Computed properties of Ge2BiSb3Te2Se6 (Cm)

Ge2BiSb3Te2Se6 was modelled from Ge2BiSb3Te8 (Cm; itself made from GeSb2Te4 by substitution) by replacing 75% of the Te by Se in an ordered pattern.

How was it computed?
We optimised the atoms and lattice with plane-wave PBEsol in our DFT code, keeping the symmetry. We then ran the hybrid HSE06 (VASP) on the result. For comparison we relaxed it with the machine-learned potential PET-OMat-S.

Computing times, on virtual CPUs of a shared Intel Xeon (Granite Rapids) server
Method | k-points | One run
PBEsol (our DFT code) | 5×5×3 | 3.7 min on 2 CPUs
HSE06 (VASP) | 3×3×1 | not given
PET-OMat-S | n/a | under 1 s on 1 CPU
One run is the wall time to compute the 14-atom cell from scratch, at fixed geometry with those k-points, plus any analysis of its bands, orbitals and charges, which differs between methods.

The HSE06 k-mesh misses a band edge, which was reached by a step of 0.45 eV along the PBEsol bands. Spin-orbit coupling is left out of the properties listed below, though the crystal holds Bi and Te.

What does the calculation predict?
Property | Method and value
Band gap (eV) | HSE06 gives 0.36
Formation energy (eV/atom) | PBEsol gives −0.150, PET-OMat-S gives −0.162
Volume per atom (Å³) | PBEsol gives 28.07, PET-OMat-S gives 30.36

Local-orbital optB88-vdW in the program SIESTA disagrees on the band gap, giving 0.08 eV.

What is known of its stability?
At 0 K, PET-OMat-S finds it unstable, with imaginary vibration at the zone centre (down to 48i cm⁻¹).

Where are the atoms?
The crystal is monoclinic (Cm). Its primitive cell in POSCAR format:
Ge2BiSb3Te2Se6
1.0
-6.3956 -2.9081 -0.0988
-6.3956 2.9081 -0.0988
4.7286 0 -10.4917
Ge Sb Se Te Bi
2 3 6 2 1
Direct
0.0187 0.0187 0.0286
0.0179 0.0179 0.5253
0.2505 0.2505 0.8965
0.5117 0.5117 0.259
0.248 0.248 0.3934
0.9992 0.9992 0.7444
0.487 0.487 0.4945
0.2323 0.2323 0.6136
0.9988 0.9988 0.2466
0.4882 0.4882 0.0025
0.2336 0.2336 0.1162
0.755 0.755 0.8371
0.7492 0.7492 0.3334
0.5099 0.5099 0.759